Relaxed structures: TaCrGaC

One point defect at a time was put into TaCrGaC: Cr vacancy; Ga-on-Cr antisite; H interstitial. The perfect cell has 32 atoms. Its lattice was held, and the atoms relaxed.

TaCrGaC (P-6m2), spin-polarized, relaxed in r2SCAN:
{"group": "P-6m2", "cell": {"a": 3.024, "c": 13.125}, "sites": [["C", "2h", "1/3", "2/3", 0.2308], ["Cr", "2g", 0, 0, 0.1574], ["Ga", "1b", 0, 0, 0.5], ["Ga", "1e", "2/3", "1/3", 0], ["Ta", "2i", "2/3", "1/3", 0.3322]]}

TaCrGaC (P-6m2), spin-polarized, relaxed in PBEsol:
{"group": "P-6m2", "cell": {"a": 3.009, "c": 12.761}, "sites": [["C", "2h", "1/3", "2/3", 0.2275], ["Cr", "2g", 0, 0, 0.1564], ["Ga", "1b", 0, 0, 0.5], ["Ga", "1e", "2/3", "1/3", 0], ["Ta", "2i", "2/3", "1/3", 0.3284]]}

A neutral Cr vacancy in TaCrGaC (P-6m2), 32-atom cell, spin-polarized, relaxed in r2SCAN:
{"group": "P3m1", "cell": {"a": 6.049, "c": 13.125}, "sites": [["C", "1c", "2/3", "1/3", 0.2282], ["C", "1c", "2/3", "1/3", 0.7684], ["C", "3d", 0.1664, 0.3327, 0.7697], ["C", "3d", 0.1699, 0.3398, 0.2319], ["Cr", "1a", 0, 0, 0.8459], ["Cr", "3d", 0, 0.5, 0.8421], ["Cr", "3d", 0.0031, 0.5016, 0.1603], ["Ga", "1a", 0, 0, 0.4985], ["Ga", "1b", "1/3", "2/3", 0.0036], ["Ga", "3d", 0.3305, 0.1653, 0.0043], ["Ga", "3d", 0.5035, 0.0069, 0.4979], ["Ta", "1b", "1/3", "2/3", 0.3338], ["Ta", "1b", "1/3", "2/3", 0.6666], ["Ta", "3d", 0.3277, 0.1638, 0.3258], ["Ta", "3d", 0.3325, 0.1662, 0.6675]]}

A neutral Cr vacancy in TaCrGaC (P-6m2), 32-atom cell, spin-polarized, relaxed in PBEsol:
{"group": "P3m1", "cell": {"a": 6.017, "c": 12.761}, "sites": [["C", "1c", "2/3", "1/3", 0.2239], ["C", "1c", "2/3", "1/3", 0.773], ["C", "3d", 0.1668, 0.3336, 0.2265], ["C", "3d", 0.1669, 0.3338, 0.7726], ["Cr", "1a", 0, 0, 0.8467], ["Cr", "3d", 0.0019, 0.501, 0.8442], ["Cr", "3d", 0.0123, 0.5062, 0.1575], ["Ga", "1a", 0, 0, 0.4993], ["Ga", "1b", "1/3", "2/3", 0.0009], ["Ga", "3d", 0.3265, 0.1632, 0.0034], ["Ga", "3d", 0.5033, 0.0067, 0.4986], ["Ta", "1b", "1/3", "2/3", 0.3337], ["Ta", "1b", "1/3", "2/3", 0.6694], ["Ta", "3d", 0.3288, 0.1644, 0.3239], ["Ta", "3d", 0.3331, 0.1666, 0.6722]]}

A neutral Ga-on-Cr antisite in TaCrGaC (P-6m2), 32-atom cell, spin-polarized, relaxed in r2SCAN:
{"group": "P3m1", "cell": {"a": 6.049, "c": 13.125}, "sites": [["C", "1c", "2/3", "1/3", 0.2329], ["C", "1c", "2/3", "1/3", 0.7677], ["C", "3d", 0.1666, 0.3332, 0.7687], ["C", "3d", 0.1697, 0.3394, 0.2365], ["Cr", "1a", 0, 0, 0.8418], ["Cr", "3d", 0.0011, 0.5006, 0.8416], ["Cr", "3d", 0.5009, 0.0019, 0.1584], ["Ga", "1a", 0, 0, 0.1445], ["Ga", "1a", 0, 0, 0.5005], ["Ga", "1b", "1/3", "2/3", 0.0008], ["Ga", "3d", 0.3477, 0.1738, 0.9971], ["Ga", "3d", 0.5008, 0.0016, 0.5003], ["Ta", "1b", "1/3", "2/3", 0.3344], ["Ta", "1b", "1/3", "2/3", 0.6671], ["Ta", "3d", 0.331, 0.1655, 0.3332], ["Ta", "3d", 0.3331, 0.1665, 0.6674]]}

A neutral Ga-on-Cr antisite in TaCrGaC (P-6m2), 32-atom cell, spin-polarized, relaxed in PBEsol:
{"group": "P3m1", "cell": {"a": 6.017, "c": 12.761}, "sites": [["C", "1c", "2/3", "1/3", 0.2285], ["C", "1c", "2/3", "1/3", 0.7712], ["C", "3d", 0.1666, 0.3332, 0.7718], ["C", "3d", 0.169, 0.338, 0.2314], ["Cr", "1a", 0, 0, 0.8437], ["Cr", "3d", 0.0007, 0.5004, 0.8422], ["Cr", "3d", 0.0053, 0.5027, 0.1612], ["Ga", "1a", 0, 0, 0.1377], ["Ga", "1a", 0, 0, 0.5013], ["Ga", "1b", "1/3", "2/3", 0.001], ["Ga", "3d", 0.3517, 0.1759, 0.9948], ["Ga", "3d", 0.5022, 0.0043, 0.5011], ["Ta", "1b", "1/3", "2/3", 0.3348], ["Ta", "1b", "1/3", "2/3", 0.6706], ["Ta", "3d", 0.3321, 0.1661, 0.3298], ["Ta", "3d", 0.333, 0.1665, 0.6714]]}

A neutral H interstitial in TaCrGaC (P-6m2), 32-atom cell, spin-polarized, relaxed in r2SCAN:
{"group": "P3m1", "cell": {"a": 6.049, "c": 13.125}, "sites": [["C", "1a", 0, 0, 0.2266], ["C", "1a", 0, 0, 0.7693], ["C", "3d", 0.0006, 0.5003, 0.231], ["C", "3d", 0.0011, 0.5005, 0.7699], ["Cr", "1b", "1/3", "2/3", 0.1577], ["Cr", "1b", "1/3", "2/3", 0.8426], ["Cr", "3d", 0.3321, 0.1661, 0.8436], ["Cr", "3d", 0.3342, 0.1671, 0.1557], ["Ga", "1b", "1/3", "2/3", 0.5003], ["Ga", "1c", "2/3", "1/3", 0.9996], ["Ga", "3d", 0.1677, 0.3353, 0.9998], ["Ga", "3d", 0.3513, 0.1756, 0.5026], ["H", "1a", 0, 0, 0.4077], ["Ta", "1c", "2/3", "1/3", 0.331], ["Ta", "1c", "2/3", "1/3", 0.6714], ["Ta", "3d", 0.166, 0.3319, 0.3328], ["Ta", "3d", 0.1663, 0.3326, 0.6673]]}

A neutral H interstitial in TaCrGaC (P-6m2), 32-atom cell, spin-polarized, relaxed in PBEsol:
{"group": "P3m1", "cell": {"a": 6.017, "c": 12.761}, "sites": [["C", "1a", 0, 0, 0.2226], ["C", "1a", 0, 0, 0.7723], ["C", "3d", 0.0008, 0.5004, 0.2273], ["C", "3d", 0.0017, 0.5009, 0.7733], ["Cr", "1b", "1/3", "2/3", 0.156], ["Cr", "1b", "1/3", "2/3", 0.8442], ["Cr", "3d", 0.3318, 0.1659, 0.844], ["Cr", "3d", 0.3352, 0.1676, 0.1559], ["Ga", "1b", "1/3", "2/3", 0.5002], ["Ga", "1c", "2/3", "1/3", 0.9996], ["Ga", "3d", 0.1667, 0.3333, 0.9999], ["Ga", "3d", 0.3489, 0.1744, 0.5026], ["H", "1a", 0, 0, 0.4082], ["Ta", "1c", "2/3", "1/3", 0.3272], ["Ta", "1c", "2/3", "1/3", 0.6752], ["Ta", "3d", 0.1659, 0.3319, 0.3288], ["Ta", "3d", 0.1666, 0.3331, 0.6712]]}
